Relaxed structures: ScAl3

The amount of Ge in strained ScAl3 was varied, by putting it in place of one Al atom (site 1 of 2) in cells of 32, 16 and 8 atoms. In each cell the atoms and the lattice normal to the strained plane relaxed.

ScAl3 (P4/mmm), under -1.5% of biaxial strain in the (001) plane, relaxed in PBE (GPAW):
{"group": "P4/mmm", "cell": {"a": 4.044, "c": 4.132}, "sites": [["Al", "1c", 0.5, 0.5, 0], ["Al", "2e", 0, 0.5, 0.5], ["Sc", "1a", 0, 0, 0]]}

ScAl3 (P4/mmm), under -1.5% of biaxial strain in the (001) plane, relaxed in RPBE (VASP):
{"group": "P4/mmm", "cell": {"a": 4.044, "c": 4.179}, "sites": [["Al", "1c", 0.5, 0.5, 0], ["Al", "2e", 0, 0.5, 0.5], ["Sc", "1a", 0, 0, 0]]}

ScAl3 (P4/mmm), under -1.5% of biaxial strain in the (001) plane, relaxed in SCAN (GPAW):
{"group": "P4/mmm", "cell": {"a": 4.044, "c": 4.1}, "sites": [["Al", "1c", 0.5, 0.5, 0], ["Al", "2e", 0, 0.5, 0.5], ["Sc", "1a", 0, 0, 0]]}

ScAl3 (P4/mmm), under -1.5% of biaxial strain in the (001) plane, relaxed in LDA (CP2K):
{"group": "P4/mmm", "cell": {"a": 4.044, "c": 4.009}, "sites": [["Al", "1c", 0.5, 0.5, 0], ["Al", "2e", 0, 0.5, 0.5], ["Sc", "1a", 0, 0, 0]]}

Ge substituting for Al (site 1 of 2) in ScAl3 (P4/mmm), under -1.5% of biaxial strain in the (001) plane, 4.17% Ge, relaxed in PBE (GPAW):
{"group": "I4/mmm", "cell": {"a": 11.439, "c": 8.29}, "sites": [["Al", "2b", 0, 0, 0.5], ["Al", "4c", 0, 0.5, 0], ["Al", "8h", 0.2494, 0.2494, 0], ["Al", "16k", 0.1246, 0.3754, 0.25], ["Al", "16m", 0.1261, 0.1261, 0.2541], ["Ge", "2a", 0, 0, 0], ["Sc", "8i", 0, 0.2458, 0], ["Sc", "8j", 0, 0.2506, 0.5]]}

Ge substituting for Al (site 1 of 2) in ScAl3 (P4/mmm), under -1.5% of biaxial strain in the (001) plane, 4.17% Ge, relaxed in RPBE (VASP):
{"group": "I4/mmm", "cell": {"a": 11.439, "c": 8.387}, "sites": [["Al", "2b", 0, 0, 0.5], ["Al", "4c", 0, 0.5, 0], ["Al", "8h", 0.2495, 0.2495, 0], ["Al", "16k", 0.1245, 0.3755, 0.25], ["Al", "16m", 0.1261, 0.1261, 0.2542], ["Ge", "2a", 0, 0, 0], ["Sc", "8i", 0, 0.2459, 0], ["Sc", "8j", 0, 0.2507, 0.5]]}

Ge substituting for Al (site 1 of 2) in ScAl3 (P4/mmm), under -1.5% of biaxial strain in the (001) plane, 4.17% Ge, relaxed in LDA (CP2K):
{"group": "I4/mmm", "cell": {"a": 11.439, "c": 8.035}, "sites": [["Al", "2b", 0, 0, 0.5], ["Al", "4c", 0, 0.5, 0], ["Al", "8h", 0.2493, 0.2493, 0], ["Al", "16k", 0.1246, 0.3754, 0.25], ["Al", "16m", 0.1262, 0.1262, 0.254], ["Ge", "2a", 0, 0, 0], ["Sc", "8i", 0, 0.2456, 0], ["Sc", "8j", 0, 0.2505, 0.5]]}

Ge substituting for Al (site 1 of 2) in ScAl3 (P4/mmm), under -1.5% of biaxial strain in the (001) plane, 8.33% Ge, relaxed in PBE (GPAW):
{"group": "I4/mmm", "cell": {"a": 8.089, "c": 8.332}, "sites": [["Al", "2a", 0, 0, 0], ["Al", "4c", 0, 0.5, 0], ["Al", "16n", 0, 0.2512, 0.2452], ["Ge", "2b", 0, 0, 0.5], ["Sc", "8h", 0.2456, 0.2456, 0.5]]}

Ge substituting for Al (site 1 of 2) in ScAl3 (P4/mmm), under -1.5% of biaxial strain in the (001) plane, 8.33% Ge, relaxed in RPBE (VASP):
{"group": "I4/mmm", "cell": {"a": 8.089, "c": 8.435}, "sites": [["Al", "2a", 0, 0, 0], ["Al", "4c", 0, 0.5, 0], ["Al", "16n", 0, 0.2512, 0.2451], ["Ge", "2b", 0, 0, 0.5], ["Sc", "8h", 0.2457, 0.2457, 0.5]]}

Ge substituting for Al (site 1 of 2) in ScAl3 (P4/mmm), under -1.5% of biaxial strain in the (001) plane, 8.33% Ge, relaxed in LDA (CP2K):
{"group": "I4/mmm", "cell": {"a": 8.089, "c": 8.047}, "sites": [["Al", "2a", 0, 0, 0], ["Al", "4c", 0, 0.5, 0], ["Al", "16n", 0, 0.2517, 0.2454], ["Ge", "2b", 0, 0, 0.5], ["Sc", "8h", 0.2455, 0.2455, 0.5]]}

Ge substituting for Al (site 1 of 2) in ScAl3 (P4/mmm), under -1.5% of biaxial strain in the (001) plane, 16.7% Ge, relaxed in PBE (GPAW):
{"group": "I4/mmm", "cell": {"a": 5.719, "c": 8.414}, "sites": [["Al", "2b", 0, 0, 0.5], ["Al", "8f", 0.25, 0.25, 0.25], ["Ge", "2a", 0, 0, 0], ["Sc", "4c", 0, 0.5, 0]]}

Ge substituting for Al (site 1 of 2) in ScAl3 (P4/mmm), under -1.5% of biaxial strain in the (001) plane, 16.7% Ge, relaxed in RPBE (VASP):
{"group": "I4/mmm", "cell": {"a": 5.719, "c": 8.565}, "sites": [["Al", "2b", 0, 0, 0.5], ["Al", "8f", 0.25, 0.25, 0.25], ["Ge", "2a", 0, 0, 0], ["Sc", "4c", 0, 0.5, 0]]}

Ge substituting for Al (site 1 of 2) in ScAl3 (P4/mmm), under -1.5% of biaxial strain in the (001) plane, 16.7% Ge, relaxed in SCAN (GPAW):
{"group": "I4/mmm", "cell": {"a": 5.719, "c": 8.317}, "sites": [["Al", "2b", 0, 0, 0.5], ["Al", "8f", 0.25, 0.25, 0.25], ["Ge", "2a", 0, 0, 0], ["Sc", "4c", 0, 0.5, 0]]}

Ge substituting for Al (site 1 of 2) in ScAl3 (P4/mmm), under -1.5% of biaxial strain in the (001) plane, 16.7% Ge, relaxed in LDA (CP2K):
{"group": "I4/mmm", "cell": {"a": 5.719, "c": 8.053}, "sites": [["Al", "2a", 0, 0, 0], ["Al", "8f", 0.25, 0.25, 0.25], ["Ge", "2b", 0, 0, 0.5], ["Sc", "4c", 0, 0.5, 0]]}
